Relaxed structures: Ba2MgUO6

In Ba2MgUO6, one Mg atom in 4 was replaced by In or Pb. All runs used one cell of 40 atoms, in which the atoms and the lattice relaxed.

In substituting for Mg in Ba2MgUO6 (Fm-3m), 1 in 4, spin-polarized, relaxed in PBEsol (VASP):
{"group": "Pm-3m", "cell": {"a": 8.398}, "sites": [["Ba", "8g", 0.2536, 0.2536, 0.2536], ["In", "1a", 0, 0, 0], ["Mg", "3c", 0, 0.5, 0.5], ["O", "6e", 0, 0, 0.252], ["O", "6f", 0.2512, 0.5, 0.5], ["O", "12h", 0, 0.248, 0.5], ["U", "1b", 0.5, 0.5, 0.5], ["U", "3d", 0, 0, 0.5]]}

In substituting for Mg in Ba2MgUO6 (Fm-3m), 1 in 4, spin-polarized, relaxed in r2SCAN (VASP):
{"group": "Pm-3m", "cell": {"a": 8.439}, "sites": [["Ba", "8g", 0.2534, 0.2534, 0.2534], ["In", "1a", 0, 0, 0], ["Mg", "3c", 0, 0.5, 0.5], ["O", "6e", 0, 0, 0.2519], ["O", "6f", 0.2513, 0.5, 0.5], ["O", "12h", 0, 0.2476, 0.5], ["U", "1b", 0.5, 0.5, 0.5], ["U", "3d", 0, 0, 0.5]]}

Pb substituting for Mg in Ba2MgUO6 (Fm-3m), 1 in 4, relaxed in PBEsol (VASP):
40
Lattice="-8.4865 0.0253 -0.0371 0.0371 0.0366 8.4872 -0.0253 8.4674 0.0366" pbc="T T T"
U -4.249 0.015 -0.013
Pb -0.006 0.003 0.006
O -3.868 2.098 0.04
Mg -4.262 4.249 0.006
U -0.018 4.237 0.024
O -2.105 4.587 0.077
O -6.194 0.486 0.254
O -8.129 6.197 0.412
O -8.475 3.905 2.077
Ba -2.156 6.354 2.143
O -4.01 8.405 2.117
Ba -6.352 2.226 2.22
Ba -2.214 2.232 2.159
O -4.283 4.321 2.165
Ba -6.27 6.351 2.23
O -0.269 0.475 2.305
O -0.103 6.409 3.897
O -6.402 8.442 3.997
Mg -4.23 0.034 4.231
U 0.013 0.021 4.25
O -4.304 2.191 4.182
O -2.158 4.193 4.225
U -4.243 4.267 4.249
O -6.328 4.342 4.274
Mg 0 4.255 4.268
O -4.182 6.344 4.316
O -2.084 0.093 4.501
O -8.383 2.126 4.601
O -8.217 8.06 6.194
Ba -2.216 2.183 6.269
O -4.203 4.214 6.334
Ba -6.272 6.303 6.34
Ba -2.134 6.309 6.279
O -4.476 0.13 6.382
Ba -6.33 2.181 6.356
O -0.011 4.629 6.422
O -0.356 2.338 8.086
O -2.292 8.049 8.245
O -6.381 3.948 8.421
O -4.618 6.437 8.459

Pb substituting for Mg in Ba2MgUO6 (Fm-3m), 1 in 4, relaxed in r2SCAN (VASP):
40
Lattice="-8.5396 0.0188 -0.0314 0.0314 0.0297 8.5393 -0.0188 8.5131 0.0297" pbc="T T T"
U -4.276 0.012 -0.01
Pb -0.006 0.003 0.006
O -3.932 2.112 0.039
Mg -4.285 4.269 0.005
U -0.015 4.259 0.021
O -2.119 4.582 0.068
O -6.231 0.439 0.222
O -8.197 6.223 0.373
O -8.528 3.957 2.095
O -4.072 8.458 2.13
Ba -6.38 2.223 2.224
Ba -2.216 2.229 2.175
O -4.304 4.331 2.183
Ba -6.314 6.377 2.232
Ba -2.171 6.38 2.165
O -0.23 0.436 2.32
O -0.086 6.433 3.953
O -6.436 8.488 4.065
O -4.322 2.2 4.217
Mg -4.26 0.027 4.26
U 0.01 0.018 4.276
O -2.177 4.221 4.252
O -6.362 4.346 4.298
U -4.269 4.284 4.275
Mg 0.001 4.274 4.29
O -4.217 6.367 4.332
O -2.103 0.079 4.484
O -8.452 2.134 4.596
O -8.308 8.132 6.229
Ba -2.224 2.191 6.317
Ba -2.158 6.344 6.326
O -4.466 0.11 6.42
Ba -6.367 2.188 6.384
O -4.234 4.236 6.367
Ba -6.322 6.338 6.375
O -0.01 4.61 6.455
O -0.341 2.345 8.176
O -2.307 8.128 8.328
O -6.42 3.986 8.481
O -4.606 6.456 8.511
